Relaxed structures: GeO2

One point defect at a time was put into GeO2: O vacancy; Ge vacancy; O interstitial. The perfect cell has 24 atoms. Its lattice was held, and the atoms relaxed.

GeO2 (Pa-3), relaxed in PBEsol (CP2K):
{"group": "Pa-3", "cell": {"a": 4.765}, "sites": [["Ge", "4a", 0, 0, 0], ["O", "8c", 0.1567, 0.6567, 0.8433]]}

A neutral O vacancy in GeO2 (Pa-3), 24-atom cell, relaxed in PBE (Quantum ESPRESSO):
23
Lattice="4.7664 0 4.7664 0 4.7664 4.7664 -4.7664 0 4.7664" pbc="T T T"
Ge 0.001 2.361 2.386
O -0.797 0.778 3.093
O -3.176 0.689 4.027
O 0.766 3.009 4.064
Ge 0.263 0.149 4.713
Ge -2.4 2.349 4.754
O -0.833 1.687 5.573
O 1.609 1.6 6.34
O 0.717 3.992 6.389
O -3.159 1.568 6.485
Ge -0.024 2.375 7.159
Ge -2.396 4.756 7.152
O -1.629 3.14 7.893
O 3.133 3.11 7.876
O -0.871 0.739 7.952
O 0.788 3.058 8.755
Ge 4.716 4.74 9.531
Ge -2.302 2.533 9.586
O 3.029 4.091 10.2
O -0.739 1.661 10.255
O -1.583 4.071 10.267
O 0.754 3.973 11.257
Ge -2.347 4.703 11.806

A neutral O vacancy in GeO2 (Pa-3), 24-atom cell, relaxed in PBEsol (CP2K):
23
Lattice="4.7652 0 4.7652 0 4.7652 4.7652 -4.7652 0 4.7652" pbc="T T T"
Ge -0.003 2.367 2.377
O -0.785 0.776 3.101
O -3.17 0.694 4.024
O 0.755 3.02 4.056
Ge 0.257 0.144 4.713
Ge -2.398 2.346 4.758
O -0.821 1.672 5.571
O 1.61 1.599 6.344
O 0.717 3.99 6.387
O -3.157 1.58 6.469
Ge -0.019 2.37 7.162
Ge -2.39 4.754 7.152
O -1.634 3.135 7.885
O 3.128 3.104 7.876
O -0.864 0.744 7.953
O 0.781 3.068 8.76
Ge 4.719 4.733 9.529
Ge -2.308 2.518 9.578
O 3.027 4.086 10.197
O -0.737 1.654 10.255
O -1.581 4.066 10.262
O 0.748 3.987 11.244
Ge -2.352 4.708 11.813

A neutral Ge vacancy in GeO2 (Pa-3), 24-atom cell, spin-polarized, relaxed in PBE (Quantum ESPRESSO):
{"group": "R-3", "cell": {"a": 6.741, "c": 16.511}, "sites": [["Ge", "3a", 0, 0, 0], ["Ge", "9d", 0, 0.5, 0.5], ["Ge", "9e", 0, 0.5, 0], ["O", "6c", 0, 0, 0.1707], ["O", "6c", 0, 0, 0.3292], ["O", "18f", 0.0136, 0.2576, 0.9415], ["O", "18f", 0.0377, 0.2912, 0.439]]}

A neutral Ge vacancy in GeO2 (Pa-3), 24-atom cell, spin-polarized, relaxed in PBEsol (CP2K):
{"group": "R-3", "cell": {"a": 6.739, "c": 16.507}, "sites": [["Ge", "3a", 0, 0, 0], ["Ge", "9d", 0, 0.5, 0.5], ["Ge", "9e", 0, 0.5, 0], ["O", "6c", 0, 0, 0.1708], ["O", "6c", 0, 0, 0.3282], ["O", "18f", 0.0125, 0.257, 0.9412], ["O", "18f", 0.0361, 0.2884, 0.4392]]}

A neutral O interstitial in GeO2 (Pa-3), 24-atom cell, relaxed in PBE (Quantum ESPRESSO):
25
Lattice="4.7664 0 4.7664 0 4.7664 4.7664 -4.7664 0 4.7664" pbc="T T T"
Ge 0.026 0.032 0.087
O -0.844 0.734 3.069
O 1.6 0.79 3.925
O -3.155 0.673 3.983
O 0.716 3.059 4.551
Ge 2.422 2.307 4.746
O -0.839 1.55 5.512
O -3.214 1.576 6.267
O 1.651 1.607 6.386
O 0.704 4.069 6.528
Ge 4.563 2.269 6.951
Ge -0.004 2.317 7.123
O -0.739 0.68 7.867
O -1.638 3.075 7.872
O 3.078 3.093 7.873
O -3.971 3.322 7.94
O 0.708 3.052 8.713
Ge -0.047 4.762 9.402
Ge 2.337 2.374 9.492
O -0.783 1.599 10.165
O 3.155 4.004 10.246
O -1.634 3.937 10.264
O 0.788 4.031 10.828
Ge 2.263 4.671 11.846
Ge -2.376 4.763 11.871

A neutral O interstitial in GeO2 (Pa-3), 24-atom cell, relaxed in PBEsol (CP2K):
25
Lattice="4.7652 0 4.7652 0 4.7652 4.7652 -4.7652 0 4.7652" pbc="T T T"
Ge 0.027 0.029 0.086
O -0.844 0.751 3.064
O 1.598 0.785 3.925
O -3.147 0.673 3.988
O 0.703 3.04 4.554
Ge 2.417 2.301 4.742
O -0.843 1.54 5.519
O -3.217 1.575 6.266
O 1.648 1.599 6.384
O 0.695 4.069 6.53
Ge 4.577 2.307 6.927
Ge -0.002 2.314 7.122
O -0.735 0.68 7.868
O -1.638 3.076 7.87
O 3.077 3.098 7.864
O -3.966 3.338 7.956
O 0.708 3.052 8.713
Ge -0.047 4.76 9.392
Ge 2.342 2.373 9.485
O -0.784 1.598 10.158
O 3.149 4.002 10.241
O -1.633 3.93 10.261
O 0.782 4.006 10.831
Ge 2.275 4.673 11.849
Ge -2.377 4.765 11.866
